Crystal record: YSc6AlN8 (Pmm2)

This crystal was built from YSc6InN8 (Pmm2; itself made from ScN by substitution) by replacing In by Al.

Method
PBE: plane-wave DFT (VASP), gave the structure
MACE-MPA-0: machine-learned potential, relaxed for itself

Computing times, on virtual CPUs of a shared server
Method | k-points | One run
PBE (VASP) | 8×5×2 | 4.9 min on 2 CPUs
MACE-MPA-0 | n/a | under 1 s on 1 CPU
One run is the wall time to compute the 16-atom cell from scratch, at fixed geometry with those k-points, plus any analysis of its bands, orbitals and charges, which differs between methods.

Structure
The crystal is orthorhombic (Pmm2). Its primitive cell in fractional coordinates:
a, b, c = 3.187, 4.562, 12.782 Å; α, β, γ = 90°, 90°, 90°
N 0 0.5 0.9901
N 0.5 0 0.8777
N 0 0.5 0.7632
N 0.5 0 0.6372
N 0 0.5 0.503
N 0.5 0 0.3653
N 0 0.5 0.2445
N 0.5 0 0.1197
Sc 0 0 0.9958
Sc 0 0 0.7591
Sc 0.5 0.5 0.6357
Sc 0.5 0.5 0.3689
Sc 0 0 0.2434
Sc 0.5 0.5 0.1177
Y 0 0 0.5017
Al 0.5 0.5 0.877

Y has 6 N at 2.28 to 2.36 Å; Sc has 6 N at 2.19 to 2.34 Å; Al has 6 N at 2.15 to 2.28 Å.

Properties
Method | Band gap (eV) | Formation energy (eV/atom) | Volume per atom (Å³)
PBE | 0.14 | −1.723 | 11.61
MACE-MPA-0 | n/a | −1.762 | 11.60

The PBE gap is so narrow that the bands may be crossed or inverted.

Stability
At 0 K, MACE-MPA-0 finds it unstable, with imaginary vibration at the zone centre (down to 198i cm⁻¹).